Relaxed structures: SiC

The crystal structure of SiC was changed from P-6m2 to zinc blende, P63mc or WC type. The composition was held, and the atoms and the lattice relaxed within each structure's symmetry.

SiC (P-6m2), started as WC type, unstable to distortion according to a learned potential, relaxed in rev-vdW-DF2 (VASP):
{"group": "P-6m2", "cell": {"a": 2.86, "c": 2.579}, "sites": [["C", "1d", "1/3", "2/3", 0.5], ["Si", "1a", 0, 0, 0]]}
